Relaxed structures: WMo3Se4Te4

Biaxial strain was applied to WMo3Se4Te4 in the (0001) plane. Positive strain is tensile. Indices refer to the conventional cell of the ordered crystal (P-6m2). The atoms and the rest of the lattice relaxed, so that the only stress is the imposed one.

WMo3Se4Te4 (P-6m2), -1% biaxial strain in the (0001) plane, relaxed in rev-vdW-DF2 (VASP):
{"group": "P-6m2", "cell": {"a": 3.384, "c": 27.207}, "sites": [["Mo", "1b", 0, 0, 0.5], ["Mo", "2h", "1/3", "2/3", 0.2493], ["Se", "2g", 0, 0, 0.1891], ["Se", "2h", "1/3", "2/3", 0.4393], ["Te", "2g", 0, 0, 0.3186], ["Te", "2h", "1/3", "2/3", 0.0693], ["W", "1a", 0, 0, 0]]}

WMo3Se4Te4 (P-6m2), +1% biaxial strain in the (0001) plane, relaxed in rev-vdW-DF2 (VASP):
{"group": "P-6m2", "cell": {"a": 3.453, "c": 26.947}, "sites": [["Mo", "1b", 0, 0, 0.5], ["Mo", "2h", "1/3", "2/3", 0.2493], ["Se", "2g", 0, 0, 0.1895], ["Se", "2h", "1/3", "2/3", 0.4396], ["Te", "2g", 0, 0, 0.3183], ["Te", "2h", "1/3", "2/3", 0.0689], ["W", "1a", 0, 0, 0]]}

WMo3Se4Te4 (P-6m2), +2% biaxial strain in the (0001) plane, relaxed in rev-vdW-DF2 (VASP):
{"group": "P-6m2", "cell": {"a": 3.487, "c": 26.782}, "sites": [["Mo", "1b", 0, 0, 0.5], ["Mo", "2h", "1/3", "2/3", 0.2491], ["Se", "2g", 0, 0, 0.1894], ["Se", "2h", "1/3", "2/3", 0.4397], ["Te", "2g", 0, 0, 0.318], ["Te", "2h", "1/3", "2/3", 0.0688], ["W", "1a", 0, 0, 0]]}

WMo3Se4Te4 (P-6m2), +2% biaxial strain in the (0001) plane, other dimensions held, relaxed in rev-vdW-DF2 (VASP):
{"group": "P-6m2", "cell": {"a": 3.487, "c": 27.081}, "sites": [["Mo", "1b", 0, 0, 0.5], ["Mo", "2h", "1/3", "2/3", 0.2492], ["Se", "2g", 0, 0, 0.1901], ["Se", "2h", "1/3", "2/3", 0.4403], ["Te", "2g", 0, 0, 0.3174], ["Te", "2h", "1/3", "2/3", 0.0681], ["W", "1a", 0, 0, 0]]}
